Relaxed structures: Ge2SnTe4

Biaxial strain was applied to Ge2SnTe4 in the (001) plane. Positive strain is tensile. Indices refer to the conventional cell of the ordered crystal (C2/m). The atoms and the rest of the lattice relaxed, so that the only stress is the imposed one.

Ge2SnTe4 (C2/m), -0.8% biaxial strain in the (001) plane, relaxed in r2SCAN (VASP):
{"group": "C2/m", "cell": {"a": 15.829, "b": 4.074, "c": 7.295, "beta": 116.22}, "sites": [["Ge", "4i", 0.246, 0.5, 0.7125], ["Sn", "2a", 0, 0, 0], ["Te", "4i", 0.127, 0, 0.4651], ["Te", "4i", 0.1317, 0.5, 0.9656]]}

Ge2SnTe4 (C2/m), -0.8% biaxial strain in the (001) plane, relaxed in PBEsol (VASP):
{"group": "C2/m", "cell": {"a": 15.766, "b": 3.995, "c": 7.106, "beta": 115.95}, "sites": [["Ge", "4i", 0.2497, 0, 0.2794], ["Sn", "2a", 0, 0, 0], ["Te", "4i", 0.1263, 0, 0.4715], ["Te", "4i", 0.133, 0.5, 0.9576]]}

Ge2SnTe4 (C2/m), -1.6% biaxial strain in the (001) plane, relaxed in r2SCAN (VASP):
{"group": "C2/m", "cell": {"a": 15.701, "b": 4.041, "c": 7.349, "beta": 116.08}, "sites": [["Ge", "4i", 0.2453, 0.5, 0.7097], ["Sn", "2a", 0, 0, 0], ["Te", "4i", 0.1253, 0, 0.4629], ["Te", "4i", 0.1331, 0.5, 0.9678]]}

Ge2SnTe4 (C2/m), -1.6% biaxial strain in the (001) plane, relaxed in PBEsol (VASP):
{"group": "C2/m", "cell": {"a": 15.637, "b": 3.963, "c": 7.155, "beta": 115.79}, "sites": [["Ge", "4i", 0.2493, 0.5, 0.7173], ["Sn", "2a", 0, 0, 0], ["Te", "4i", 0.1243, 0, 0.469], ["Te", "4i", 0.1345, 0.5, 0.9605]]}

Ge2SnTe4 (C2/m), -2.4% biaxial strain in the (001) plane, relaxed in r2SCAN (VASP):
{"group": "C2/m", "cell": {"a": 15.573, "b": 4.008, "c": 7.413, "beta": 115.96}, "sites": [["Ge", "4i", 0.2442, 0.5, 0.7064], ["Sn", "2a", 0, 0, 0], ["Te", "4i", 0.1235, 0, 0.46], ["Te", "4i", 0.1345, 0.5, 0.9703]]}

Ge2SnTe4 (C2/m), -2.4% biaxial strain in the (001) plane, relaxed in PBEsol (VASP):
{"group": "C2/m", "cell": {"a": 15.509, "b": 3.931, "c": 7.21, "beta": 115.68}, "sites": [["Ge", "4i", 0.2484, 0.5, 0.7141], ["Sn", "2a", 0, 0, 0], ["Te", "4i", 0.1223, 0, 0.4664], ["Te", "4i", 0.136, 0.5, 0.9633]]}

Ge2SnTe4 (C2/m), -2.4% biaxial strain in the (001) plane, other dimensions held, relaxed in r2SCAN (VASP):
{"group": "C2/m", "cell": {"a": 15.579, "b": 4.008, "c": 7.217, "beta": 115.87}, "sites": [["Ge", "4i", 0.2457, 0.5, 0.7126], ["Sn", "2a", 0, 0, 0], ["Te", "4i", 0.1241, 0, 0.4655], ["Te", "4i", 0.133, 0.5, 0.9636]]}

Ge2SnTe4 (C2/m), -2.4% biaxial strain in the (001) plane, other dimensions held, relaxed in PBEsol (VASP):
{"group": "C2/m", "cell": {"a": 15.517, "b": 3.931, "c": 7.029, "beta": 115.59}, "sites": [["Ge", "4i", 0.2492, 0, 0.2802], ["Sn", "2a", 0, 0, 0], ["Te", "4i", 0.123, 0, 0.4728], ["Te", "4i", 0.1335, 0.5, 0.955]]}
